Relaxed structures from a DFT study of As on O's site in ZrSiO4 (I41/amd)

They can include metastable forms and reference structures, such as a clean host or a free molecule. Learned potentials proposed many of the starting structures, and made any amorphous part.

A periodic cell (AsO167Si42Zr42, charge +5), relaxed in r2SCAN:
252
Lattice="-13.2452 0 5.988 -6.6226 -13.2452 0 3.3113 3.3113 14.9701" pbc="T T T"
O -4.546 -8.277 0.352
Si -3.307 -5.02 0.741
O -6.646 -10.367 1.194
O -9.593 -12.798 1.741
O -3.342 -6.228 1.826
O -3.291 -3.794 1.831
As -7.77 -12.877 1.877
Si -6.611 -4.946 2.241
Zr -3.451 -1.805 2.268
O -7.884 -8.065 2.585
O -5.521 -8.699 2.683
O -5.428 -1.643 2.67
Si -6.275 -10.421 2.763
O -1.249 -1.276 2.764
O -7.777 -11.69 3.163
O -11.999 -11.628 3.289
O -7.828 -4.993 3.318
O -5.4 -4.964 3.325
Si -6.757 -8.185 3.707
Zr -9.935 -4.94 3.735
Si -6.657 -1.638 3.746
Zr -10.028 -11.504 3.842
Zr -3.315 -5.023 3.765
O -3.41 -7.114 4.14
O -3.284 -2.863 4.148
O -3.356 -0.412 4.115
O -9.893 -9.463 4.169
O -9.94 -7.034 4.166
O -9.903 -2.862 4.16
O -6.868 -9.751 4.281
O -13.23 -9.529 4.804
O -13.249 -7.102 4.807
O -6.621 -2.866 4.802
O -6.622 -0.422 4.813
O -6.568 -7.14 4.863
O 0.119 -0.43 4.853
Zr -13.244 -5.058 5.198
Zr -6.629 -4.92 5.236
Si -9.872 -1.642 5.223
Si -3.295 -1.62 5.222
Zr -13.283 -11.597 5.263
Si -9.906 -8.241 5.25
Zr -6.547 -11.698 5.365
O -8.697 -11.603 5.624
O -2.108 -4.992 5.64
O -17.846 -11.65 5.722
O -15.371 -11.587 5.659
O -11.139 -11.545 5.676
O -8.713 -4.966 5.658
O -4.54 -4.967 5.653
O -11.166 -4.948 5.666
O -4.589 -8.364 6.291
O -15.341 -8.302 6.313
O -11.124 -8.276 6.317
O -8.648 -8.281 6.28
O -11.11 -1.659 6.286
O -8.679 -1.649 6.317
O -4.51 -1.64 6.292
O -2.058 -1.604 6.271
Zr -13.112 -1.898 6.609
Si -16.578 -11.618 6.747
Si -9.898 -11.576 6.745
Zr -13.225 -8.312 6.721
Si -9.936 -4.966 6.731
Si -3.318 -4.965 6.729
Zr -6.588 -1.638 6.74
Zr -6.615 -8.186 6.873
O -6.613 -10.351 7.103
O -13.233 -6.231 7.138
O -6.623 -3.723 7.144
O -13.245 -10.378 7.156
O -6.626 -6.146 7.17
O -13.292 -3.798 7.185
O -6.605 0.445 7.154
O 0.018 0.454 7.198
O -16.574 -10.389 7.808
O -9.882 -10.35 7.799
O -9.922 -6.19 7.799
O -3.341 -6.188 7.791
O -9.95 -3.74 7.799
O -3.299 -3.733 7.785
O -9.912 0.412 7.818
O -3.279 0.447 7.799
Si -13.206 -11.59 8.238
Zr -16.489 -8.317 8.224
Zr -9.942 -8.273 8.25
Zr -3.288 -8.275 8.23
Si -13.254 -5.053 8.241
Si -6.628 -4.918 8.241
Zr -9.869 -1.668 8.242
Zr -3.298 -1.642 8.23
Si -6.603 -11.538 8.25
O -12.026 -8.297 8.649
O -12.079 -1.614 8.569
O -5.386 -1.638 8.647
O -14.459 -8.294 8.651
O -7.831 -8.259 8.683
O -5.404 -8.257 8.685
O -1.204 -1.652 8.655
O -7.82 -1.643 8.663
O -18.563 -11.551 9.33
O -14.427 -11.593 9.305
O -11.987 -11.578 9.299
O -14.485 -5.036 9.29
O -12.033 -4.995 9.295
O -7.851 -4.935 9.302
O -5.409 -4.937 9.3
O -1.197 1.708 9.311
O 1.24 1.712 9.312
Zr -9.907 -11.577 9.735
Si -13.236 -8.298 9.729
Zr -9.937 -4.973 9.729
Zr -3.318 -4.943 9.703
Si -6.594 -1.639 9.734
Si 0.008 -1.644 9.744
Zr -16.459 -11.626 9.755
Si -6.619 -8.263 9.767
Si -13.16 -1.627 9.765
O -16.541 -9.53 10.149
O -3.308 -7.036 10.137
O -9.961 -2.87 10.138
O -3.306 -2.855 10.144
O -3.288 -0.417 10.144
O -9.927 -9.488 10.154
O -9.941 -7.056 10.154
O -9.957 -0.451 10.159
O -13.301 -2.889 10.722
O -13.248 -9.507 10.804
O -6.615 -9.481 10.835
O -13.25 -7.071 10.792
O -6.623 -7.042 10.822
O -6.609 -2.858 10.801
O -6.603 -0.421 10.802
O 0.016 -0.417 10.811
Si -16.592 -8.318 11.228
Si -9.939 -8.273 11.231
Si -3.309 -8.255 11.193
Zr -13.246 -5.001 11.217
Zr -6.638 -4.938 11.22
Si -9.938 -1.671 11.238
Si -3.302 -1.635 11.218
Zr -6.579 1.656 11.241
Zr 0.022 1.66 11.248
O -11.166 -4.958 11.642
O -8.726 -4.96 11.642
O -4.547 -4.945 11.631
O -2.096 -4.936 11.627
O -17.751 -11.584 11.69
O -15.311 -11.609 11.656
O -4.5 1.673 11.653
O -2.054 1.677 11.665
O 2.106 1.709 11.683
O -15.368 -8.261 12.29
O -11.158 -8.276 12.303
O -8.716 -8.273 12.308
O -4.514 -8.257 12.295
O -11.165 -1.68 12.303
O -8.714 -1.658 12.296
O -4.518 -1.628 12.298
O -2.085 -1.63 12.3
Zr -13.254 -8.283 12.716
Zr -6.643 -8.272 12.696
Si -9.945 -4.961 12.716
Si -3.32 -4.91 12.672
Zr 0.003 -1.657 12.729
Zr -6.616 -1.643 12.718
Si -9.89 1.653 12.749
Si -3.282 1.683 12.722
Zr -13.234 -1.695 12.778
O -13.245 -10.363 13.149
O -13.252 -6.189 13.132
O -13.26 -3.756 13.121
O -6.638 -3.743 13.134
O -6.564 -10.342 13.206
O -6.641 -6.201 13.16
O -6.604 0.443 13.151
O 0.051 0.447 13.185
O -16.519 -10.365 13.807
O -9.911 -10.352 13.806
O -9.94 -6.181 13.791
O -3.309 -6.131 13.762
O -9.942 -3.745 13.793
O -3.324 -3.713 13.772
O -9.918 0.434 13.814
O -3.288 0.469 13.804
Zr -3.266 -8.164 14.098
Zr -9.962 -8.261 14.218
Si -13.258 -4.973 14.208
Si -6.656 -4.958 14.2
Zr -9.918 -1.657 14.226
Zr -3.302 -1.601 14.2
Si -6.624 1.663 14.219
Si 0.054 1.665 14.253
O -14.462 -8.266 14.637
O -12.026 -8.271 14.641
O -7.831 -1.633 14.635
O -1.212 -1.648 14.645
O -7.824 -8.295 14.668
O -5.316 -8.209 14.696
O -12.022 -1.656 14.652
O -5.381 -1.653 14.653
O -14.474 -4.962 15.278
O -12.04 -4.958 15.281
O -7.857 -4.958 15.294
O -5.426 -4.976 15.265
O -7.834 1.661 15.303
O -5.401 1.672 15.289
O -1.175 1.671 15.334
O 1.279 1.642 15.365
Zr -3.359 -4.873 15.602
Si -13.245 -8.264 15.713
Si -6.604 -8.138 15.666
Zr -9.965 -4.958 15.701
Si -6.616 -1.625 15.707
Zr -9.916 1.663 15.725
Zr -3.345 1.676 15.696
O -16.545 -9.481 16.133
O -9.927 -9.496 16.143
O -9.925 -7.054 16.14
O -9.93 -2.872 16.136
O -3.302 -0.416 16.145
O -3.236 -2.871 16.151
O -9.93 -0.421 16.164
O -13.24 -9.479 16.792
O -6.64 -7.053 16.84
O -13.24 -7.05 16.792
O -13.246 -2.862 16.804
O -6.639 -2.848 16.78
O -6.614 -0.418 16.793
Si -9.937 -8.274 17.205
Zr -13.257 -4.955 17.206
Zr -6.69 -4.89 17.193
Si -9.931 -1.657 17.211
Zr -6.623 1.672 17.207
O -11.172 -4.987 17.635
O -8.728 -4.978 17.637
O -4.539 1.674 17.63
O -8.698 1.723 17.664
O -11.137 -8.266 18.297
O -15.34 -8.244 18.278
O -11.144 -1.675 18.297
O -8.713 -1.681 18.289
Zr -13.22 -8.271 18.69
Si -9.953 -5.003 18.698
Si -9.916 1.713 18.723
O -13.256 -3.752 19.148
O -6.594 2.898 19.139
O -13.289 -6.2 19.153
O -9.885 0.422 19.747
O -9.919 2.887 19.888
Si -13.263 -4.973 20.217
O -12.008 -1.688 20.648

A periodic cell (AsO63Si16Zr16, charge +5), relaxed in HSE06:
96
Lattice="6.6226 -6.6226 5.988 6.6226 6.6226 5.988 -6.6226 -6.6226 5.988" pbc="T T T"
O 1.151 -1.626 2.592
O -1.279 -1.343 2.712
Zr 3.354 1.634 3.745
Si 0.025 -1.627 3.757
O 3.304 -2.919 4.153
O 3.288 -0.473 4.157
O -0.056 -2.9 4.733
O 0.036 -0.463 4.881
Zr -0.02 -4.964 5.219
Si 3.295 -1.693 5.231
O 2.133 -4.976 5.607
O 4.549 1.624 5.648
O -4.546 -5.037 5.687
O -2.095 -4.967 5.663
O 2.119 1.669 5.701
O 4.709 -5.008 5.941
O 2.076 -1.691 6.312
O 4.515 -1.716 6.299
Zr 6.782 4.742 6.617
Si 3.273 -4.848 6.692
Zr 6.635 -1.583 6.695
Si 3.358 1.618 6.743
Si -3.307 -4.983 6.755
Zr -0.002 -1.687 6.782
O 0.027 -6.154 7.149
O 0.025 -3.746 7.128
O 6.646 0.457 7.101
O 6.759 -3.73 7.219
O 6.564 2.849 7.182
As 5.309 -6.36 7.611
O 3.517 -6.236 7.713
O -3.264 -6.21 7.814
O -3.344 -3.767 7.832
O 3.304 0.423 7.824
O 3.403 2.83 7.832
O 3.196 -3.78 7.866
Si 0 -4.937 8.224
Zr 3.295 -1.634 8.207
Si 6.617 1.602 8.235
Zr 3.175 -8.463 8.28
Zr -3.298 -8.279 8.251
O 7.861 -1.563 8.606
O 5.402 -1.517 8.559
O -1.225 -8.255 8.664
O 1.182 -8.258 8.678
Si 6.757 -4.174 8.739
O -1.201 -1.624 8.678
O 1.227 -1.606 8.672
O 5.376 -5.141 8.957
O 7.866 -5.134 9.344
O 1.224 -5.016 9.295
O -1.199 -4.942 9.306
O 5.422 1.564 9.326
O 7.833 1.605 9.297
Si 6.61 -1.58 9.616
Zr 9.905 1.63 9.627
Si 0.018 -1.588 9.745
Si -0.038 -8.247 9.751
Zr 3.205 -4.922 9.814
Zr 3.35 1.599 9.753
O 3.275 -7.06 10.115
O 6.54 -3.194 10.095
O 3.389 -2.876 10.139
O 3.315 -9.508 10.152
O 9.942 -2.87 10.169
O 3.344 -0.447 10.158
O 9.965 -0.415 10.18
O -0.003 -9.463 10.815
O -0.018 -7.038 10.805
O 0.06 -2.875 10.772
O 6.635 -0.607 10.877
O 0.04 -0.413 10.9
Zr 0.105 -11.475 11.123
Si 3.321 -8.262 11.224
Zr -0.019 -4.998 11.201
Si 3.394 -1.665 11.218
Si 9.943 -1.649 11.24
Zr 6.723 -5.122 11.386
O 4.562 -4.981 11.578
O 2.106 -4.922 11.649
O 2.103 -8.271 12.288
O 4.544 -8.275 12.3
O 2.162 -1.68 12.289
O 4.599 -1.709 12.297
O 8.715 -1.722 12.329
O 11.181 -1.606 12.354
Si 3.36 -4.964 12.695
Zr 6.61 -1.566 12.824
O 6.627 -3.723 13.079
O 6.639 -6.164 13.203
O 3.356 -6.177 13.776
O 3.335 -3.755 13.777
Zr 3.341 -8.287 14.211
Si 6.62 -4.897 14.224
O 5.429 -4.908 15.331
O 7.857 -4.867 15.283

A periodic cell (AsO63Si16Zr16, charge +4, net moment 1 μB), relaxed in HSE06:
96
Lattice="6.6226 -6.6226 5.988 6.6226 6.6226 5.988 -6.6226 -6.6226 5.988" pbc="T T T"
O 1.157 -1.653 2.624
O -1.26 -1.866 2.709
Si -0.014 -1.733 3.753
Zr 3.384 1.626 3.765
O 3.223 -2.887 4.144
O 3.284 -0.46 4.161
O -0.045 -0.469 4.78
O 0.039 -2.911 4.854
Si 3.261 -1.678 5.233
Zr -0.027 -4.961 5.269
O 4.529 -4.832 5.597
O -4.592 -5.039 5.719
O -2.127 -4.968 5.666
O 2.072 -5.04 5.698
O 2.115 1.617 5.689
O 4.562 1.607 5.695
O 2.058 -1.651 6.331
O 4.492 -1.706 6.29
Zr 6.573 -1.623 6.641
Si 3.315 -4.845 6.668
Zr 6.658 4.718 6.732
Si -3.337 -4.989 6.76
Zr -0.014 -1.693 6.778
Si 3.335 1.605 6.755
O -0.023 -6.178 7.176
O 0.009 -3.75 7.184
O 6.674 -3.706 7.176
O 6.692 0.37 7.188
O 6.63 2.763 7.16
O 3.736 -6.152 7.714
O -3.276 -6.205 7.832
As 5.577 -6.063 7.761
O -3.32 -3.759 7.824
O 3.246 -3.76 7.845
O 3.304 0.413 7.843
O 3.329 2.819 7.839
Zr -3.328 -8.289 8.244
Si 0.014 -4.963 8.249
Zr 3.244 -1.632 8.236
Zr 3.274 -8.439 8.26
Si 6.629 1.568 8.273
O 5.355 -1.522 8.602
O -1.224 -8.285 8.656
O 1.205 -8.239 8.659
O 7.726 -2.066 8.686
O -1.214 -1.634 8.698
O 1.195 -1.611 8.703
Si 6.967 -3.775 8.771
O 5.503 -4.907 9.092
O -1.171 -4.954 9.348
O 1.262 -5.04 9.292
O 7.93 -4.915 9.332
O 5.409 1.588 9.337
O 7.833 1.599 9.346
Si -0.016 -8.257 9.723
Si 6.492 -1.579 9.717
Zr 9.927 1.641 9.687
Zr 3.251 -4.914 9.813
Si -0.006 -1.612 9.794
Zr 3.316 1.614 9.769
O 3.338 -7.07 10.099
O 9.893 -0.466 10.147
O 3.237 -9.515 10.181
O 3.324 -2.874 10.162
O 9.959 -2.896 10.175
O 3.299 -0.449 10.178
O 6.455 -3.111 10.349
O 0.005 -9.473 10.786
O -0.029 -7.054 10.799
O 0.034 -2.896 10.812
O 6.659 -0.527 10.873
O -0.02 -0.434 10.943
Zr 0.021 -11.512 11.13
Si 3.294 -8.263 11.232
Zr 0.009 -5.007 11.227
Si 3.324 -1.662 11.25
Si 9.935 -1.674 11.242
Zr 6.687 -5.12 11.306
O 2.115 -4.967 11.648
O 4.549 -4.997 11.606
O 4.528 -8.292 12.306
O 2.088 -8.234 12.327
O 2.105 -1.68 12.328
O 4.572 -1.696 12.287
O 8.715 -1.695 12.334
O 11.165 -1.674 12.33
Si 3.348 -4.99 12.723
Zr 6.613 -1.606 12.829
O 6.64 -6.191 13.147
O 6.65 -3.745 13.072
O 3.325 -6.205 13.801
O 3.326 -3.772 13.793
Zr 3.377 -8.306 14.227
Si 6.636 -4.94 14.191
O 5.425 -4.95 15.268
O 7.837 -4.937 15.29

A periodic cell (AsO63Si16Zr16, charge +3), relaxed in HSE06:
96
Lattice="6.6226 -6.6226 5.988 6.6226 6.6226 5.988 -6.6226 -6.6226 5.988" pbc="T T T"
O 1.155 -1.588 2.571
O -1.259 -1.332 2.73
Zr 3.315 1.645 3.731
Si 0.065 -1.563 3.761
O 3.327 -2.91 4.168
O 3.301 -0.469 4.153
O -0.026 -2.827 4.75
O 0.054 -0.363 4.83
Zr -0.006 -4.942 5.241
Si 3.323 -1.685 5.235
O 4.54 1.624 5.637
O -4.548 -5.038 5.664
O -2.104 -4.96 5.651
O 2.177 -5.006 5.659
O 2.109 1.652 5.668
O 4.706 -4.997 5.767
O 2.106 -1.688 6.306
O 4.541 -1.709 6.316
Zr 6.744 4.671 6.518
Si -3.316 -4.979 6.735
Si 3.383 -4.9 6.696
Zr 6.643 -1.656 6.745
Zr 0.004 -1.629 6.72
Si 3.331 1.607 6.721
O 0.018 -6.154 7.124
O 6.694 -3.806 7.118
O 0.026 -3.733 7.128
O 6.591 2.782 7.147
O 6.619 0.384 7.162
As 5.565 -6.519 7.538
O 3.762 -6.261 7.68
O -3.331 -6.189 7.817
O -3.32 -3.761 7.8
O 3.347 0.405 7.803
O 3.328 2.812 7.827
O 3.295 -3.817 7.86
Zr 3.19 -8.441 8.239
Zr -3.296 -8.277 8.242
Si 0.017 -4.949 8.21
Zr 3.321 -1.664 8.216
Si 6.623 1.581 8.246
Si 6.521 -4.636 8.465
O -1.228 -8.258 8.637
O 1.197 -8.251 8.636
O 7.851 -1.652 8.649
O -1.206 -1.645 8.624
O 1.235 -1.617 8.609
O 5.429 -1.712 8.663
O -1.2 -4.976 9.288
O 1.25 -5.036 9.271
O 7.836 1.645 9.32
O 5.41 1.65 9.312
O 7.808 -4.912 9.356
O 5.346 -4.548 9.55
Si -0.025 -8.262 9.705
Si 0.022 -1.632 9.671
Si 6.649 -1.62 9.74
Zr 3.351 1.612 9.729
Zr 9.919 1.618 9.697
Zr 3.27 -4.898 9.878
O 3.313 -9.493 10.133
O 3.257 -7.044 10.108
O 9.913 -2.894 10.125
O 3.35 -0.433 10.133
O 3.253 -2.848 10.163
O 10.008 -0.457 10.192
O 0.064 -2.931 10.682
O 0.018 -9.487 10.764
O -0.013 -7.08 10.805
O 0.04 -0.458 10.802
O 6.619 -0.387 10.79
O 6.718 -2.796 10.863
Zr 0.085 -11.503 11.058
Si 3.307 -8.25 11.206
Zr -0.029 -5.058 11.181
Si 9.955 -1.708 11.23
Si 3.349 -1.63 11.217
Zr 6.631 -4.896 11.325
O 4.487 -4.992 11.723
O 2.057 -4.949 11.678
O 2.093 -8.286 12.285
O 4.529 -8.247 12.274
O 11.161 -1.886 12.312
O 4.545 -1.652 12.3
O 2.128 -1.64 12.284
O 8.748 -1.624 12.332
Zr 6.618 -1.604 12.695
Si 3.267 -4.977 12.773
O 6.622 -6.164 13.146
O 6.627 -3.712 13.154
O 3.258 -6.192 13.842
O 3.259 -3.749 13.824
Zr 3.321 -8.302 14.212
Si 6.619 -4.947 14.197
O 5.417 -4.948 15.285
O 7.858 -4.937 15.254

A periodic cell (AsO63Si16Zr16, charge +2, net moment 1 μB), relaxed in HSE06:
96
Lattice="6.6226 -6.6226 5.988 6.6226 6.6226 5.988 -6.6226 -6.6226 5.988" pbc="T T T"
O 1.162 -1.629 2.602
O -1.282 -1.792 2.727
Si -0.005 -1.655 3.739
Zr 3.319 1.66 3.736
O 3.266 -2.871 4.149
O 3.312 -0.441 4.16
O 0.051 -2.859 4.827
O -0.035 -0.398 4.766
Si 3.309 -1.661 5.235
Zr -0.017 -4.95 5.265
O 4.572 -4.796 5.596
O -4.584 -5.045 5.686
O -2.129 -4.952 5.658
O 2.123 -5.039 5.703
O 2.109 1.629 5.663
O 4.54 1.642 5.652
O 2.102 -1.652 6.318
O 4.532 -1.702 6.309
Zr 6.692 4.661 6.615
Si -3.343 -4.971 6.74
Si 3.377 -4.879 6.68
Zr 0 -1.652 6.718
Zr 6.636 -1.633 6.72
Si 3.324 1.606 6.727
O -0.023 -6.168 7.141
O 6.716 -3.696 7.125
O 6.625 2.744 7.147
O 0.018 -3.744 7.16
O 6.602 0.381 7.175
As 5.725 -6.378 7.433
O 3.889 -6.21 7.636
O -3.336 -6.175 7.829
O -3.336 -3.747 7.799
O 3.349 0.405 7.811
O 3.292 2.809 7.827
O 3.278 -3.803 7.859
Zr 3.274 -8.431 8.226
Zr -3.317 -8.269 8.245
Si 0.014 -4.965 8.226
Zr 3.313 -1.656 8.229
Si 6.616 1.568 8.27
Si 6.544 -4.568 8.448
O -1.224 -8.279 8.639
O 1.216 -8.237 8.629
O -1.21 -1.664 8.633
O 1.227 -1.631 8.624
O 5.417 -1.705 8.676
O 7.85 -1.63 8.659
O 1.261 -5.057 9.269
O -1.197 -4.97 9.308
O 7.829 1.626 9.337
O 5.397 1.65 9.325
O 7.818 -4.863 9.357
O 5.356 -4.515 9.527
Si -0.005 -8.267 9.695
Si 0.014 -1.651 9.695
Si 6.643 -1.62 9.746
Zr 3.325 1.624 9.742
Zr 9.918 1.648 9.712
Zr 3.291 -4.9 9.858
O 3.324 -7.051 10.077
O 9.899 -2.879 10.126
O 3.334 -0.435 10.144
O 3.24 -9.509 10.158
O 3.238 -2.852 10.177
O 10.01 -0.437 10.186
O 0.064 -2.939 10.717
O 0.035 -9.485 10.758
O -0.019 -7.073 10.792
O 0.015 -0.464 10.805
O 6.604 -0.396 10.806
O 6.725 -2.802 10.866
Zr 0.028 -11.522 11.076
Si 3.307 -8.25 11.197
Zr -0.019 -5.047 11.193
Si 9.953 -1.685 11.221
Si 3.322 -1.631 11.234
Zr 6.633 -4.926 11.299
O 2.074 -4.977 11.666
O 4.501 -4.985 11.714
O 4.526 -8.267 12.271
O 2.096 -8.223 12.281
O 11.171 -1.871 12.281
O 4.53 -1.658 12.307
O 2.101 -1.631 12.302
O 8.763 -1.595 12.335
Zr 6.625 -1.622 12.707
Si 3.278 -4.976 12.767
O 6.629 -6.181 13.123
O 6.647 -3.737 13.145
O 3.278 -6.185 13.839
O 3.258 -3.746 13.816
Zr 3.317 -8.286 14.211
Si 6.629 -4.97 14.19
O 5.411 -4.961 15.255
O 7.847 -4.98 15.266

A periodic cell (AsO63Si16Zr16, charge +1), relaxed in HSE06:
96
Lattice="6.6226 -6.6226 5.988 6.6226 6.6226 5.988 -6.6226 -6.6226 5.988" pbc="T T T"
O 1.178 -1.681 2.618
O -1.281 -1.968 2.744
Si -0.022 -1.686 3.723
Zr 3.32 1.672 3.745
O 3.241 -2.837 4.124
O 3.324 -0.421 4.163
O -0.051 -0.416 4.745
O 0.07 -2.866 4.851
Si 3.311 -1.646 5.229
Zr -0.024 -4.955 5.274
O 4.494 -4.659 5.521
O -4.599 -5.036 5.692
O -2.141 -4.951 5.667
O 2.098 -5.047 5.719
O 2.112 1.628 5.673
O 4.542 1.65 5.661
O 4.532 -1.69 6.306
O 2.107 -1.64 6.313
Si -3.361 -4.962 6.742
Si 3.379 -4.869 6.668
Zr 0.005 -1.666 6.711
Zr 6.64 -1.633 6.717
Si 3.326 1.612 6.737
Zr 6.686 4.661 6.655
O 6.631 2.726 7.146
O -0.035 -6.179 7.151
O 0.01 -3.756 7.166
O 6.758 -3.629 7.182
O 6.599 0.377 7.18
As 5.822 -6.3 7.286
O 3.937 -6.183 7.591
O -3.347 -6.165 7.836
O -3.339 -3.736 7.803
O 3.35 0.406 7.814
O 3.281 2.813 7.833
O 3.277 -3.794 7.857
Zr 3.332 -8.413 8.223
Zr -3.322 -8.26 8.244
Si 0.018 -4.975 8.232
Zr 3.32 -1.654 8.231
Si 6.603 1.563 8.277
Si 6.568 -4.6 8.44
O -1.215 -8.288 8.643
O 1.232 -8.245 8.63
O -1.204 -1.685 8.629
O 1.234 -1.671 8.612
O 5.417 -1.687 8.688
O 7.864 -1.597 8.679
O 1.274 -5.062 9.261
O -1.193 -4.97 9.314
O 5.386 1.632 9.335
O 7.819 1.626 9.342
O 7.837 -4.843 9.386
O 5.373 -4.523 9.522
Si 0.011 -8.274 9.697
Si 0.025 -1.68 9.693
Zr 9.907 1.673 9.71
Zr 3.317 -4.902 9.836
Si 6.648 -1.618 9.751
Zr 3.298 1.632 9.752
O 3.355 -7.054 10.064
O 9.908 -2.865 10.13
O 3.324 -0.437 10.148
O 3.219 -9.51 10.171
O 3.249 -2.856 10.184
O 10.03 -0.419 10.192
O 0.069 -2.959 10.725
O 0.038 -9.474 10.777
O -0.008 -7.064 10.781
O 0.037 -0.489 10.774
O 6.606 -0.401 10.82
O 6.728 -2.802 10.872
Zr -0.036 -11.538 11.105
Si 3.31 -8.246 11.195
Zr -0.01 -5.045 11.2
Si 9.966 -1.668 11.224
Si 3.322 -1.631 11.239
Zr 6.637 -4.938 11.289
O 2.087 -4.986 11.655
O 4.51 -4.986 11.709
O 4.529 -8.269 12.27
O 2.105 -8.193 12.282
O 11.182 -1.873 12.279
O 4.534 -1.652 12.309
O 2.105 -1.632 12.31
O 8.776 -1.583 12.336
Zr 6.639 -1.631 12.717
Si 3.285 -4.976 12.76
O 6.63 -6.195 13.116
O 6.649 -3.751 13.144
O 3.283 -6.181 13.835
O 3.262 -3.744 13.806
Zr 3.322 -8.274 14.215
Si 6.633 -4.987 14.191
O 5.402 -4.973 15.241
O 7.847 -5.006 15.261

A periodic cell (AsO63Si16Zr16, net moment 1 μB), relaxed in HSE06:
96
Lattice="6.6226 -6.6226 5.988 6.6226 6.6226 5.988 -6.6226 -6.6226 5.988" pbc="T T T"
O -1.274 -1.909 2.718
O 1.215 -1.803 2.655
Si -0.017 -1.691 3.709
Zr 3.307 1.666 3.753
O 3.313 -2.866 4.146
O 3.293 -0.436 4.145
O -0.025 -0.413 4.726
O 0.024 -2.865 4.851
Si 3.307 -1.652 5.223
Zr -0.02 -4.949 5.266
O -4.563 -4.968 5.64
O 4.495 -4.876 5.601
O -2.128 -4.968 5.673
O 2.079 -4.985 5.676
O 2.102 1.625 5.689
O 4.532 1.642 5.655
O 2.093 -1.643 6.293
O 4.523 -1.647 6.299
Zr 6.659 4.625 6.609
Si -3.361 -4.966 6.732
Si 3.318 -4.952 6.723
Zr -0.005 -1.663 6.693
Zr 6.618 -1.613 6.708
Si 3.322 1.635 6.744
O -0.02 -6.178 7.15
O 6.611 2.713 7.138
O -0.012 -3.753 7.159
O 6.686 -3.563 7.2
O 6.602 0.378 7.179
As 6.35 -6.292 7.278
O -3.401 -6.178 7.816
O 3.412 -6.175 7.799
O -3.345 -3.748 7.802
O 3.304 -3.748 7.808
O 3.344 0.423 7.817
O 3.301 2.847 7.82
Zr -3.337 -8.289 8.226
Zr 3.33 -8.312 8.224
Si -0.008 -4.97 8.225
Zr 3.312 -1.657 8.224
Si 6.604 1.562 8.274
Si 6.608 -4.553 8.45
O -1.229 -8.275 8.63
O 1.213 -8.266 8.627
O -1.224 -1.69 8.601
O 1.217 -1.685 8.59
O 5.398 -1.642 8.69
O 7.849 -1.604 8.692
O -1.229 -4.993 9.292
O 1.218 -5.008 9.284
O 5.389 1.631 9.331
O 7.822 1.627 9.328
O 7.854 -4.699 9.449
O 5.375 -4.571 9.488
Si -0.007 -8.28 9.688
Zr 3.303 -4.953 9.745
Si 0.001 -1.685 9.66
Zr 3.297 1.651 9.735
Zr 9.911 1.656 9.73
Si 6.625 -1.604 9.752
O 3.335 -7.063 10.123
O 3.258 -2.87 10.147
O 9.945 -2.872 10.136
O 3.292 -0.439 10.148
O 3.235 -9.505 10.159
O 9.975 -0.437 10.164
O 0.015 -2.964 10.693
O 0.011 -0.493 10.721
O -0.003 -9.47 10.775
O -0.011 -7.061 10.763
O 6.605 -0.389 10.82
O 6.657 -2.789 10.873
Zr -0.019 -11.546 11.095
Si 3.299 -8.273 11.211
Zr -0.011 -5.044 11.183
Si 3.309 -1.657 11.216
Si 9.947 -1.667 11.221
Zr 6.615 -4.928 11.283
O 2.071 -4.991 11.641
O 4.501 -4.999 11.682
O 4.519 -8.285 12.277
O 2.088 -8.231 12.292
O 11.165 -1.773 12.282
O 2.091 -1.701 12.285
O 4.515 -1.647 12.297
O 8.738 -1.628 12.304
Si 3.278 -4.986 12.734
Zr 6.626 -1.63 12.714
O 6.609 -6.196 13.112
O 6.616 -3.754 13.139
O 3.272 -6.192 13.815
O 3.275 -3.763 13.797
Zr 3.302 -8.28 14.214
Si 6.613 -4.988 14.188
O 5.386 -4.98 15.241
O 7.84 -4.997 15.239
